Relaxed structures: WO3

One point defect at a time was put into WO3: O vacancy (site 1 of 2); O vacancy (site 2 of 2); W vacancy. The perfect cell has 24 atoms. Its lattice was held, and the atoms relaxed.

A neutral O vacancy (site 2 of 2) in WO3 (P6/mmm), 24-atom cell, relaxed in r2SCAN:
{"group": "Cmmm", "cell": {"a": 7.381, "b": 12.785, "c": 7.594}, "sites": [["O", "2b", 0, 0.5, 0], ["O", "4e", 0.25, 0.25, 0], ["O", "4f", 0.25, 0.25, 0.5], ["O", "8n", 0, 0.2144, 0.2503], ["O", "16r", 0.1759, 0.3954, 0.2608], ["W", "4l", 0, 0.5, 0.2359], ["W", "8m", 0.25, 0.25, 0.2521]]}

A neutral O vacancy (site 2 of 2) in WO3 (P6/mmm), 24-atom cell, relaxed in PBE:
{"group": "Cmmm", "cell": {"a": 7.442, "b": 12.89, "c": 7.652}, "sites": [["O", "2b", 0, 0.5, 0], ["O", "4e", 0.25, 0.25, 0], ["O", "4f", 0.25, 0.25, 0.5], ["O", "8n", 0, 0.2148, 0.2504], ["O", "16r", 0.1754, 0.3953, 0.2607], ["W", "4l", 0, 0.5, 0.2357], ["W", "8m", 0.25, 0.25, 0.252]]}

A neutral O vacancy (site 2 of 2) in WO3 (P6/mmm), 24-atom cell, relaxed in r2SCAN+rVV10:
{"group": "Cmmm", "cell": {"a": 7.369, "b": 12.764, "c": 7.584}, "sites": [["O", "2c", 0, 0.5, 0.5], ["O", "4e", 0.25, 0.25, 0], ["O", "4f", 0.25, 0.25, 0.5], ["O", "8n", 0, 0.2141, 0.2497], ["O", "16r", 0.1763, 0.3954, 0.2388], ["W", "4l", 0, 0.5, 0.2638], ["W", "8m", 0.25, 0.25, 0.2479]]}

A neutral W vacancy in WO3 (P6/mmm), 24-atom cell, spin-polarized, relaxed in r2SCAN:
{"group": "Cmmm", "cell": {"a": 7.381, "b": 12.785, "c": 7.594}, "sites": [["O", "4i", 0, 0.1969, 0], ["O", "4j", 0, 0.2143, 0.5], ["O", "4l", 0, 0.5, 0.2653], ["O", "8m", 0.25, 0.25, 0.2428], ["O", "8p", 0.0892, 0.3841, 0], ["O", "8q", 0.1837, 0.3898, 0.5], ["W", "2c", 0, 0.5, 0.5], ["W", "4e", 0.25, 0.25, 0], ["W", "4f", 0.25, 0.25, 0.5]]}

A neutral W vacancy in WO3 (P6/mmm), 24-atom cell, spin-polarized, relaxed in PBE:
{"group": "Cmmm", "cell": {"a": 7.442, "b": 12.89, "c": 7.652}, "sites": [["O", "4i", 0, 0.1968, 0], ["O", "4j", 0, 0.2147, 0.5], ["O", "4l", 0, 0.5, 0.265], ["O", "8m", 0.25, 0.25, 0.2429], ["O", "8p", 0.0895, 0.383, 0], ["O", "8q", 0.1833, 0.3896, 0.5], ["W", "2c", 0, 0.5, 0.5], ["W", "4e", 0.25, 0.25, 0], ["W", "4f", 0.25, 0.25, 0.5]]}

A neutral W vacancy in WO3 (P6/mmm), 24-atom cell, spin-polarized, relaxed in r2SCAN+rVV10:
{"group": "Cmmm", "cell": {"a": 7.369, "b": 12.764, "c": 7.584}, "sites": [["O", "4i", 0, 0.1969, 0], ["O", "4j", 0, 0.2142, 0.5], ["O", "4l", 0, 0.5, 0.2648], ["O", "8m", 0.25, 0.25, 0.2429], ["O", "8p", 0.0894, 0.3845, 0], ["O", "8q", 0.1839, 0.3899, 0.5], ["W", "2c", 0, 0.5, 0.5], ["W", "4e", 0.25, 0.25, 0], ["W", "4f", 0.25, 0.25, 0.5]]}
